Relaxed structures: Fe6Co5Ni

The amount of Cu in Fe6Co5Ni was varied, by putting it in place of one Fe atom (next to 6 Co and 2 Ni) in cells of 24 and 12 atoms. In each cell the atoms and the lattice relaxed.

Cu substituting for Fe (next to 6 Co and 2 Ni) in Fe6Co5Ni (Pmmm), 8.33% Cu, spin-polarized, relaxed in PBEsol (VASP):
24
Lattice="5.6286 0 0 0 -5.5912 0.0038 -2.8143 0.0056 -8.3647" pbc="T T T"
Cu 2.814 -4.205 -6.992
Fe 2.814 -1.395 -6.962
Fe 0 -4.166 -6.949
Fe 0 -1.411 -6.949
Co -1.397 -2.779 -5.557
Co 1.397 -2.779 -5.557
Co -1.39 -0.012 -5.569
Co 1.39 -0.012 -5.569
Fe 0 -4.199 -4.175
Fe 2.814 -4.194 -4.208
Fe 0 -1.393 -4.18
Fe 2.814 -1.391 -4.175
Co 1.407 -5.581 -2.772
Co 4.221 -5.581 -2.772
Co 1.399 -2.801 -2.792
Co 4.23 -2.801 -2.792
Fe 0 -4.187 -1.358
Fe 2.814 -4.168 -1.412
Fe 0 -1.4 -1.401
Fe 2.814 -1.416 -1.416
Co 1.425 -2.77 -0.012
Co 4.203 -2.77 -0.012
Ni 1.468 -0.018 -0.012
Ni 4.16 -0.018 -0.012

Cu substituting for Fe (next to 6 Co and 2 Ni) in Fe6Co5Ni (Pmmm), 16.7% Cu, spin-polarized, relaxed in PBEsol (VASP):
12
Lattice="2.8025 0 0 0 5.5943 -0.0052 0 -0.0078 8.3852" pbc="T T T"
Cu 0 1.398 1.387
Fe 0 4.177 1.413
Co 1.401 2.827 2.827
Co 1.401 5.562 2.811
Fe 0 1.39 4.16
Fe 0 4.195 4.192
Co 1.401 0.013 5.599
Co 1.401 2.776 5.584
Fe 0 1.407 7.009
Fe 0 4.18 6.964
Co 1.401 2.835 8.353
Ni 1.401 5.549 8.363
